Relaxed structures: Sc2S3

In a sheet of Sc2S3, one S atom in 21 (3-fold site) was replaced by F, Se or Bi. All runs used one cell of 35 atoms, in which the atoms and the in-plane lattice relaxed.

A sheet of Sc2S3, relaxed in r2SCAN (VASP):
35
Lattice="7.4688 6.4681 0 -9.336 3.2341 0 0 0 18.8452" pbc="T T F"
S -1.867 1.078 6.501
S -7.469 4.312 6.501
S -3.734 4.312 6.501
S 0 4.312 6.501
S 3.734 4.312 6.501
S -1.867 7.546 6.501
S 1.867 7.546 6.501
Sc -3.734 2.156 7.717
Sc 0 2.156 7.717
Sc -5.602 5.39 7.717
Sc -1.867 5.39 7.717
Sc 1.867 5.39 7.717
Sc 5.602 5.39 7.717
Sc 0 8.624 7.717
S 0 0 9.423
S -5.602 3.234 9.423
S -1.867 3.234 9.423
S 1.867 3.234 9.423
S -3.734 6.468 9.423
S 0 6.468 9.423
S 3.734 6.468 9.423
Sc -1.867 1.078 11.128
Sc -7.469 4.312 11.128
Sc -3.734 4.312 11.128
Sc 0 4.312 11.128
Sc 3.734 4.312 11.128
Sc -1.867 7.546 11.128
Sc 1.867 7.546 11.128
S -3.734 2.156 12.344
S 0 2.156 12.344
S -5.602 5.39 12.344
S -1.867 5.39 12.344
S 1.867 5.39 12.344
S 5.602 5.39 12.344
S 0 8.624 12.344

A sheet of Sc2S3, relaxed in PBEsol (VASP):
35
Lattice="7.3636 6.3771 0 -9.2045 3.1885 0 0 0 18.8452" pbc="T T F"
S -1.841 1.063 6.514
S -7.364 4.251 6.514
S -3.682 4.251 6.514
S 0 4.251 6.514
S 3.682 4.251 6.514
S -1.841 7.44 6.514
S 1.841 7.44 6.514
Sc -3.682 2.126 7.746
Sc 0 2.126 7.746
Sc -5.523 5.314 7.746
Sc -1.841 5.314 7.746
Sc 1.841 5.314 7.746
Sc 5.523 5.314 7.746
Sc 0 8.503 7.746
S 0 0 9.423
S -5.523 3.189 9.423
S -1.841 3.189 9.423
S 1.841 3.189 9.423
S -3.682 6.377 9.423
S 0 6.377 9.423
S 3.682 6.377 9.423
Sc -1.841 1.063 11.099
Sc -7.364 4.251 11.099
Sc -3.682 4.251 11.099
Sc 0 4.251 11.099
Sc 3.682 4.251 11.099
Sc -1.841 7.44 11.099
Sc 1.841 7.44 11.099
S -3.682 2.126 12.331
S 0 2.126 12.331
S -5.523 5.314 12.331
S -1.841 5.314 12.331
S 1.841 5.314 12.331
S 5.523 5.314 12.331
S 0 8.503 12.331

F substituting for S (3-fold site) in a sheet of Sc2S3, 1 in 21, relaxed in r2SCAN (VASP):
35
Lattice="7.4106 6.4178 0 -9.2633 3.2089 0 0 0 18.8452" pbc="T T F"
S -1.86 1.065 6.494
S -7.403 4.274 6.494
S -3.706 4.275 6.51
S 0 4.287 6.494
S 3.703 4.281 6.51
S -1.85 7.488 6.51
S 1.853 7.487 6.515
Sc -3.702 2.137 7.743
Sc 0 2.139 7.711
Sc -1.856 5.349 7.742
Sc 1.849 5.346 7.743
Sc 5.559 5.345 7.742
Sc -5.555 5.351 7.742
Sc 0.001 8.561 7.743
S -1.858 3.21 9.44
S 1.856 3.213 9.44
S -1.851 9.621 9.44
S -5.58 3.21 9.476
S -3.705 6.418 9.465
S 0.01 6.398 9.476
S 3.718 6.437 9.476
Sc -1.861 1.067 11.076
Sc -7.404 4.273 11.076
Sc -3.715 4.279 11.142
Sc 0.002 4.287 11.076
Sc 3.711 4.287 11.142
Sc -1.848 7.478 11.142
Sc 1.853 7.487 11.185
F 0 2.139 11.696
S -3.644 2.127 12.4
S -5.616 5.34 12.384
S -1.817 5.302 12.384
S 1.811 5.301 12.4
S 5.58 5.402 12.384
S -0.02 8.616 12.4

F substituting for S (3-fold site) in a sheet of Sc2S3, 1 in 21, relaxed in PBEsol (VASP):
35
Lattice="7.3058 6.327 0 -9.1323 3.1635 0 0 0 18.8452" pbc="T T F"
S -1.834 1.052 6.506
S -7.3 4.213 6.506
S -3.653 4.215 6.519
S 0.002 4.226 6.506
S 3.65 4.219 6.519
S -1.824 7.384 6.519
S 1.826 7.382 6.524
Sc 0 2.109 7.744
Sc -3.651 2.107 7.771
Sc -5.477 5.274 7.769
Sc -1.829 5.274 7.769
Sc 1.824 5.272 7.771
Sc 5.479 5.269 7.769
Sc 0.001 8.439 7.771
S -1.833 3.166 9.439
S 1.832 3.168 9.439
S -1.825 9.484 9.439
S -5.502 3.165 9.473
S -3.653 6.327 9.46
S 0.01 6.306 9.473
S 3.666 6.346 9.473
Sc -1.837 1.051 11.058
Sc -7.298 4.211 11.058
Sc -3.657 4.218 11.11
Sc 0.002 4.229 11.058
Sc 3.655 4.222 11.11
Sc -1.825 7.378 11.11
Sc 1.826 7.382 11.151
F 0 2.109 11.696
S -3.598 2.096 12.388
S -1.792 5.236 12.371
S 1.788 5.231 12.388
S -5.528 5.261 12.371
S 5.494 5.321 12.371
S -0.017 8.49 12.388

Se substituting for S (3-fold site) in a sheet of Sc2S3, 1 in 21, relaxed in r2SCAN (VASP):
35
Lattice="7.4796 6.4775 0 -9.3495 3.2388 0 0 0 18.8452" pbc="T T F"
S -1.868 1.079 6.502
S -7.48 4.32 6.502
S -3.739 4.318 6.501
S -0.001 4.317 6.502
S 3.739 4.318 6.501
S -1.87 7.558 6.501
S 1.87 7.557 6.501
Sc -3.738 2.158 7.712
Sc 0 2.159 7.718
Sc -5.609 5.398 7.714
Sc -1.87 5.398 7.714
Sc 1.868 5.397 7.712
Sc 5.61 5.398 7.714
Sc 0 8.639 7.712
S 0 0.006 9.424
S -5.605 3.238 9.413
S -1.864 3.236 9.424
S 1.865 3.235 9.424
S -3.74 6.478 9.414
S -0.002 6.482 9.413
S 3.737 6.474 9.413
Sc -1.892 1.067 11.12
Sc -7.458 4.306 11.12
Sc -3.733 4.318 11.12
Sc 0 4.343 11.12
Sc 3.737 4.313 11.12
Sc -1.873 7.563 11.12
Sc 1.87 7.557 11.115
S -3.75 2.161 12.333
S -5.598 5.396 12.334
S -1.874 5.409 12.334
S 1.876 5.406 12.333
S 5.602 5.389 12.334
S 0.004 8.627 12.333
Se 0 2.159 12.522

Se substituting for S (3-fold site) in a sheet of Sc2S3, 1 in 21, relaxed in PBEsol (VASP):
35
Lattice="7.3731 6.3853 0 -9.2164 3.1926 0 0 0 18.8452" pbc="T T F"
S -1.841 1.064 6.513
S -7.373 4.259 6.513
S -3.686 4.256 6.514
S -0.002 4.256 6.513
S 3.686 4.257 6.514
S -1.843 7.45 6.514
S 1.843 7.45 6.514
Sc -3.684 2.127 7.741
Sc 0 2.128 7.745
Sc -5.53 5.322 7.743
Sc -1.844 5.321 7.743
Sc 1.841 5.32 7.741
Sc 5.53 5.321 7.743
Sc 0 8.516 7.741
S 0 0.006 9.424
S -5.525 3.192 9.413
S -1.838 3.19 9.424
S 1.838 3.189 9.424
S -3.687 6.385 9.414
S -0.002 6.39 9.413
S 3.683 6.381 9.413
Sc -1.864 1.053 11.09
Sc -7.353 4.245 11.09
Sc -3.682 4.257 11.091
Sc 0 4.28 11.09
Sc 3.684 4.253 11.091
Sc 1.843 7.45 11.087
Sc -1.846 7.454 11.091
S -3.695 2.13 12.321
S -5.52 5.32 12.323
S -1.847 5.33 12.323
S 1.849 5.328 12.321
S 5.524 5.313 12.323
S 0.003 8.505 12.321
Se 0 2.128 12.511

Bi substituting for S (3-fold site) in a sheet of Sc2S3, 1 in 21, spin-polarized, relaxed in r2SCAN (VASP):
35
Lattice="7.4753 6.4738 0 -9.3441 3.2369 0 0 0 18.8452" pbc="T T F"
S -1.868 1.075 6.484
S -7.473 4.319 6.484
S -3.737 4.316 6.489
S -0.004 4.317 6.484
S 3.737 4.315 6.489
S -1.869 7.554 6.489
S 1.869 7.553 6.485
Sc -3.734 2.156 7.697
Sc 0 2.158 7.695
Sc -5.606 5.395 7.703
Sc -1.869 5.395 7.703
Sc 1.865 5.393 7.697
Sc 5.606 5.394 7.703
Sc 0 8.636 7.697
S -0.001 0.014 9.411
S -5.597 3.232 9.399
S -1.856 3.23 9.411
S 1.857 3.229 9.411
S -3.738 6.474 9.402
S 0 6.485 9.399
S 3.728 6.468 9.399
Sc -1.901 1.061 11.063
Sc -7.444 4.297 11.063
Sc -3.738 4.318 11.109
Sc 3.739 4.315 11.109
Sc 0 4.352 11.063
Sc -1.871 7.552 11.109
Sc 1.869 7.553 11.115
S -3.738 2.164 12.324
S -5.605 5.396 12.322
S -1.871 5.395 12.322
S 1.874 5.392 12.324
S 5.607 5.393 12.322
S -0.005 8.629 12.324
Bi 0 2.158 13.09

Bi substituting for S (3-fold site) in a sheet of Sc2S3, 1 in 21, spin-polarized, relaxed in PBEsol (VASP):
35
Lattice="7.3617 6.3754 0 -9.2022 3.1877 0 0 0 18.8452" pbc="T T F"
S -1.84 1.058 6.493
S -7.358 4.253 6.493
S -3.682 4.251 6.5
S -0.004 4.253 6.493
S 3.682 4.251 6.5
S -1.841 7.437 6.5
S 1.84 7.438 6.498
Sc -3.676 2.124 7.726
Sc 0 2.125 7.721
Sc -5.522 5.315 7.734
Sc -1.842 5.312 7.734
Sc 1.837 5.309 7.726
Sc 5.523 5.312 7.734
Sc -0.001 8.505 7.726
S 0 0.01 9.408
S -5.512 3.179 9.405
S -1.832 3.183 9.408
S 1.832 3.182 9.408
S -3.681 6.375 9.408
S 0.003 6.388 9.405
S 3.669 6.372 9.405
Sc -1.875 1.044 11.022
Sc -7.328 4.23 11.022
Sc 0.001 4.289 11.022
Sc -3.688 4.254 11.083
Sc 3.688 4.255 11.083
Sc -1.84 7.43 11.083
Sc 1.84 7.438 11.1
S -3.669 2.133 12.319
S -5.532 5.318 12.315
S -1.84 5.3 12.315
S 1.842 5.299 12.319
S 5.532 5.32 12.315
S -0.013 8.506 12.319
Bi 0 2.125 13.049
